Computed properties of CaPtPdGa2 (P4/nmm)

The starting structure is a calculated one from the Open Quantum Materials Database.

How was it computed?
The geometry is from r2SCAN (our DFT code, 500 eV cutoff) under symmetry constraints. Single-point runs followed with the hybrid HSE06 (our DFT code). Values from PBEsol (our DFT code) and the machine-learned potential PET-OMAD-S follow a separate relaxation.

Computing times, on virtual CPUs of a shared AMD EPYC server
Method | k-points | One run
r2SCAN (our DFT code) | 7×7×3 | 45 s on 1 CPU
r2SCAN (VASP) | 7×7×3 | not given
PBEsol (our DFT code) | 7×7×3 | 24 s on 1 CPU
v2-sregTM (VASP) | 7×7×3 | not given
r2SCAN+SOC (our DFT code) | 7×7×3 | 73 s on 2 CPUs
HSE06 (our DFT code) | 7×7×3 | 79 s on 6 CPUs
HISS (our DFT code) | 7×7×3 | 1.7 min on 6 CPUs
PET-OMAD-S | n/a | under 1 s on 1 CPU
One run is the wall time to compute the 10-atom cell from scratch, at fixed geometry with those k-points, plus any analysis of its bands, orbitals and charges, which differs between methods.

HSE06 tends to make a metal's bands too wide and its moments too large, so a GGA is often nearer to measurement. The density of states is a broadened average over interpolated bands, and can be 20% or more from the value at the Fermi level itself.

Where are the atoms?
The crystal is tetragonal (P4/nmm). Its primitive cell in extended XYZ format, in Å:
10
Lattice="4.1464 0 0 0 4.1464 0 0 0 10.8401" pbc="T T T"
Ca 2.073 0 2.771
Ca 0 2.073 8.07
Ga 0 0 5.42
Ga 2.073 2.073 5.42
Ga 2.073 0 9.404
Ga 0 2.073 1.436
Pd 0 0 0
Pd 2.073 2.073 0
Pt 2.073 0 6.915
Pt 0 2.073 3.925

What does the calculation predict?
Property | r2SCAN | HSE06 | PBEsol | PET-OMAD-S
Formation energy (eV/atom) | −0.887 | n/a | −0.825 | −0.818
Volume per atom (Å³) | 18.64 | n/a | 18.30 | 18.42
Bulk modulus (GPa) | n/a | n/a | 109 | 101
Density of states at E_F (states/eV per atom) | 0.44 | 0.36 | 0.43 | n/a
Shear modulus (GPa) | n/a | n/a | 32 | 20
Debye temperature from elasticity (K) | n/a | n/a | 242 | 192
Highest phonon at Γ (cm⁻¹) | n/a | n/a | 233 | 238

It has no band gap in r2SCAN. It has none in HSE06 or HISS either.

What is known of its stability?
At 0 K, PBEsol finds no imaginary vibration at the zone centre.